Relaxed structures: MgZn

A uniaxial stress strained MgZn along [0001]. Positive strain is tensile. The atoms and the rest of the lattice relaxed, so that the only stress is the imposed one.

MgZn (P63/mmc), relaxed in PBE (VASP):
{"group": "P6_3/mmc", "cell": {"a": 5.302, "c": 8.984}, "sites": [["Mg", "2a", 0, 0, 0], ["Mg", "4f", "1/3", "2/3", 0.0674], ["Zn", "6h", 0.1716, 0.3433, 0.75]]}

MgZn (P63/mmc), -1.2% uniaxial strain along [0001], relaxed in PBE (VASP):
{"group": "P6_3/mmc", "cell": {"a": 5.32, "c": 8.876}, "sites": [["Mg", "2a", 0, 0, 0], ["Mg", "4f", "1/3", "2/3", 0.066], ["Zn", "6h", 0.1721, 0.3442, 0.75]]}

MgZn (P63/mmc), +1.2% uniaxial strain along [0001], relaxed in PBE (VASP):
{"group": "P6_3/mmc", "cell": {"a": 5.283, "c": 9.091}, "sites": [["Mg", "2a", 0, 0, 0], ["Mg", "4f", "1/3", "2/3", 0.0691], ["Zn", "6h", 0.1712, 0.3425, 0.75]]}

MgZn (P63/mmc), +2.4% uniaxial strain along [0001], relaxed in PBE (VASP):
{"group": "P6_3/mmc", "cell": {"a": 5.271, "c": 9.199}, "sites": [["Mg", "2a", 0, 0, 0], ["Mg", "4f", "1/3", "2/3", 0.0711], ["Zn", "6h", 0.1709, 0.3418, 0.75]]}

MgZn (P63/mmc), +2.4% uniaxial strain along [0001], other dimensions held, relaxed in PBE (VASP):
{"group": "P6_3/mmc", "cell": {"a": 5.302, "c": 9.199}, "sites": [["Mg", "2a", 0, 0, 0], ["Mg", "4f", "1/3", "2/3", 0.0705], ["Zn", "6h", 0.1711, 0.3422, 0.75]]}
